Relaxed structures: Sc2InN3

In Sc2InN3, one N atom in 15 (site 1 of 2) was replaced by C, O or S. All runs used one cell of 30 atoms, in which the atoms and the lattice relaxed.

C substituting for N (site 1 of 2) in Sc2InN3 (Immm), 1 in 15, relaxed in PBEsol (VASP):
30
Lattice="4.8478 2.2849 -4.779 4.8478 2.2849 4.779 6.4616 -4.5652 0" pbc="T T T"
Sc 4.848 2.284 -3.173
N 8.075 -0.011 -3.092
N 6.48 -2.277 -1.666
N 9.694 -2.281 -1.709
N 6.445 2.281 -1.666
N 9.697 2.282 -1.683
Sc 3.238 0.003 -1.604
Sc 6.463 0.002 -1.59
Sc 9.688 0 -1.604
Sc 12.91 0.006 -1.596
In 4.847 -2.293 -0.011
In 8.087 -2.28 0.03
In 11.3 -2.282 0.03
N 1.612 -0.023 -0.004
N 4.855 -0.026 -0.002
N 8.071 0.03 -0.002
N 11.314 0.026 -0.004
N 14.542 0.004 -0.007
In 8.078 2.297 -0.011
In 11.311 2.287 -0.002
Sc 3.232 -0.017 1.589
Sc 6.463 0.002 1.595
Sc 9.694 0.021 1.589
Sc 12.926 0.005 1.606
N 6.433 -2.285 1.685
C 9.694 -2.281 1.652
N 6.493 2.289 1.685
N 9.699 2.299 1.687
N 8.077 0.007 3.096
Sc 4.864 2.283 3.183

O substituting for N (site 1 of 2) in Sc2InN3 (Immm), 1 in 15, relaxed in PBEsol (VASP):
30
Lattice="4.8202 2.2653 -4.8068 4.8202 2.2653 4.8068 6.4267 -4.5301 0" pbc="T T T"
Sc 11.25 -2.258 -3.207
N 8.033 0.01 -3.129
N 6.407 -2.268 -1.697
N 9.64 -2.265 -1.665
N 6.446 2.269 -1.697
N 9.635 2.269 -1.68
Sc 3.213 0.005 -1.595
Sc 6.427 0 -1.602
Sc 9.64 -0.005 -1.595
Sc 12.831 0.007 -1.576
In 7.985 -2.26 -0.059
In 4.868 2.26 -0.059
In 4.814 -2.265 0.005
N 1.611 0.021 0.003
N 4.808 0.021 0.009
N 8.045 -0.021 0.009
N 11.243 -0.02 0.003
N 14.46 0 -0.007
In 8.04 2.265 0.005
In 11.247 2.265 -0.003
Sc 3.217 -0.046 1.604
Sc 6.427 0 1.608
Sc 9.636 0.047 1.604
Sc 12.85 -0.007 1.599
N 6.453 -2.265 1.68
O 9.64 -2.265 1.724
N 6.401 2.265 1.68
N 9.641 2.256 1.678
N 8.038 -0.004 3.127
Sc 4.843 2.259 3.231

S substituting for N (site 1 of 2) in Sc2InN3 (Immm), 1 in 15, relaxed in PBEsol (VASP):
30
Lattice="4.8707 2.2919 -4.8562 4.8707 2.2919 4.8562 6.5003 -4.5969 0" pbc="T T T"
Sc 11.369 -2.274 -3.231
N 8.115 -0.044 -3.152
N 6.472 -2.293 -1.722
N 9.747 -2.304 -1.704
N 6.521 2.282 -1.722
N 9.746 2.279 -1.689
Sc 3.258 0.027 -1.602
Sc 6.497 -0.005 -1.596
Sc 9.735 -0.037 -1.602
Sc 12.864 0.032 -1.503
In 7.988 -2.267 -0.13
In 5.005 2.257 -0.13
In 4.86 -2.325 -0.011
N 1.641 -0.008 0.015
N 4.883 -0.029 0.003
N 8.111 0.019 0.003
N 11.353 -0.003 0.015
N 14.618 -0.012 0.01
In 8.134 2.315 -0.011
In 11.367 2.287 -0.009
S 9.747 -2.304 1.623
Sc 3.267 -0.199 1.622
Sc 6.497 -0.005 1.625
Sc 12.995 -0.042 1.625
Sc 9.726 0.189 1.622
N 6.491 -2.301 1.714
N 6.503 2.29 1.714
N 9.749 2.325 1.704
N 8.118 0.002 3.167
Sc 5 2.25 3.354
